Crystal record: NaFeSb2O6 (R3)

NaFeSb2O6 was derived from NaFeBi2O6 (R3) by replacing Bi by Sb.

How was it computed?
Structure relaxed by HSE06 in the program VASP. Relaxed separately: r2SCAN (VASP) and the machine-learned potential PET-OMat-S.

Computing times, on virtual CPUs of a shared Intel Xeon server
Method | k-points | One run
HSE06 (VASP) | 3×3×3 | not given
r2SCAN (VASP) | 7×7×7 | not given
v2-sregTM (VASP) | 7×7×7 | not given
r2SCAN+rVV10 (VASP) | 7×7×7 | not given
PET-OMat-S | n/a | under 1 s on 1 CPU
PBEsol+DMFT (w2dynamics) | 8×8×8 | 7.5 min on 8 CPUs
One run is the wall time to compute the 10-atom cell from scratch, at fixed geometry with those k-points, plus any analysis of its bands, orbitals and charges, which differs between methods. Semilocal runs correct the energies, forces and stresses of HSE06 (VASP) for a coarse k-mesh, and a single run's time leaves them out. DMFT's k-points and times are for primitive cells, which can have fewer atoms, and one run covers its bands and all the iterations of its loop.

Spin-orbit coupling is left out of the properties listed below, though the crystal holds Sb. The HSE06 k-mesh is coarse, which can put its gap about 0.05 eV off. Bulk NaFeSb2O6 was computed with parallel spins. At its relaxed geometry under PBEsol, one antiparallel start ends about 25 meV per magnetic atom lower, so the moment, gap and stability given are not the ground state's.

Where are the atoms?
The crystal is trigonal (R3). Its primitive cell in POSCAR format:
NaFeSb2O6
1.0
2.6547 1.5327 5.8363
-2.6547 1.5327 5.8363
0 -3.0654 5.8363
O Na Fe Sb
6 1 1 2
Direct
0.5495 0.8702 0.1761
0.8702 0.1761 0.5495
0.1761 0.5495 0.8702
0.4532 0.073 0.6926
0.073 0.6926 0.4532
0.6926 0.4532 0.073
0.0156 0.0156 0.0156
0.4591 0.4591 0.4591
0.7957 0.7957 0.7957
0.2497 0.2497 0.2497

What is known of its stability?
At 0 K, PET-OMat-S finds no imaginary vibration in a supercell of 80 atoms.

What does the calculation predict?
Property | Method and value
Band gap (eV) | HSE06 gives 2.95, r2SCAN gives 1.43
Formation energy (eV/atom) | HSE06 gives −1.508, r2SCAN gives −1.604
Spin moment per atom (μB) | HSE06 gives 0.50, r2SCAN gives 0.50
Volume per atom (Å³) | HSE06 gives 14.25, r2SCAN gives 13.75, PET-OMat-S gives 13.96

PBEsol in the program VASP disagrees on the band gap, giving 0.34 eV. Local-orbital PBEsol in the program SIESTA disagrees on the band gap, giving 0.68 eV. Dynamical mean-field theory (PBEsol+DMFT in w2dynamics; U = 7.2 eV and J = 0.82 eV on Fe d; a static U of 8 eV on O p and 2 eV on Sb p) describes the paramagnet at 600 K. Such results depend on U and J, and a gap is typically 0.6 eV off. The paramagnet is an insulator, whose states are 39% Fe d just below the gap and 4% just above. It has a gap of about 3.3 eV and unscreened d moments of up to 4.7 μB.